Relaxed structures: TaCo3

In TaCo3, every Ta atom was replaced by Al, Mn, Mo or W. Each began in the structure of TaCo3, and the atoms and the lattice relaxed within its symmetry.

AlCo3 (R-3m), spin-polarized, relaxed in r2SCAN (VASP):
{"group": "R-3m", "cell": {"a": 5.015, "c": 18.705}, "sites": [["Al", "3a", 0, 0, 0], ["Al", "6c", 0, 0, 0.221], ["Co", "9e", 0, 0.5, 0], ["Co", "18h", 0.0023, 0.5012, 0.2233]]}

AlCo3 (R-3m), spin-polarized, relaxed in PBEsol (VASP):
{"group": "R-3m", "cell": {"a": 4.998, "c": 18.194}, "sites": [["Al", "3a", 0, 0, 0], ["Al", "6c", 0, 0, 0.2235], ["Co", "9e", 0, 0.5, 0], ["Co", "18h", 0.0024, 0.5012, 0.2215]]}

MoCo3 (R-3m), spin-polarized, relaxed in r2SCAN (VASP):
{"group": "R-3m", "cell": {"a": 5.046, "c": 18.48}, "sites": [["Co", "9e", 0, 0.5, 0], ["Co", "18h", 0.0093, 0.5046, 0.2229], ["Mo", "3a", 0, 0, 0], ["Mo", "6c", 0, 0, 0.2183]]}

MoCo3 (R-3m), spin-polarized, relaxed in PBEsol (VASP):
{"group": "R-3m", "cell": {"a": 5.026, "c": 18.211}, "sites": [["Co", "9e", 0, 0.5, 0], ["Co", "18h", 0.0117, 0.5059, 0.2226], ["Mo", "3a", 0, 0, 0], ["Mo", "6c", 0, 0, 0.219]]}

WCo3 (R-3m), spin-polarized, relaxed in r2SCAN (VASP):
{"group": "R-3m", "cell": {"a": 5.051, "c": 18.502}, "sites": [["Co", "9e", 0, 0.5, 0], ["Co", "18h", 0.0092, 0.5046, 0.223], ["W", "3a", 0, 0, 0], ["W", "6c", 0, 0, 0.2186]]}

WCo3 (R-3m), spin-polarized, relaxed in PBEsol (VASP):
{"group": "R-3m", "cell": {"a": 5.035, "c": 18.273}, "sites": [["Co", "9e", 0, 0.5, 0], ["Co", "18h", 0.0117, 0.5059, 0.2227], ["W", "3a", 0, 0, 0], ["W", "6c", 0, 0, 0.2192]]}

MoCo3 (R-3m), held on the lattice of TaCo3, spin-polarized, relaxed in r2SCAN (VASP):
{"group": "R-3m", "cell": {"a": 5.11, "c": 18.586}, "sites": [["Co", "9e", 0, 0.5, 0], ["Co", "18h", 0.0088, 0.5044, 0.2228], ["Mo", "3a", 0, 0, 0], ["Mo", "6c", 0, 0, 0.218]]}

MoCo3 (R-3m), held on the lattice of TaCo3, spin-polarized, relaxed in PBEsol (VASP):
{"group": "R-3m", "cell": {"a": 5.09, "c": 18.503}, "sites": [["Co", "9e", 0, 0.5, 0], ["Co", "18h", 0.0109, 0.5054, 0.2226], ["Mo", "3a", 0, 0, 0], ["Mo", "6c", 0, 0, 0.2188]]}
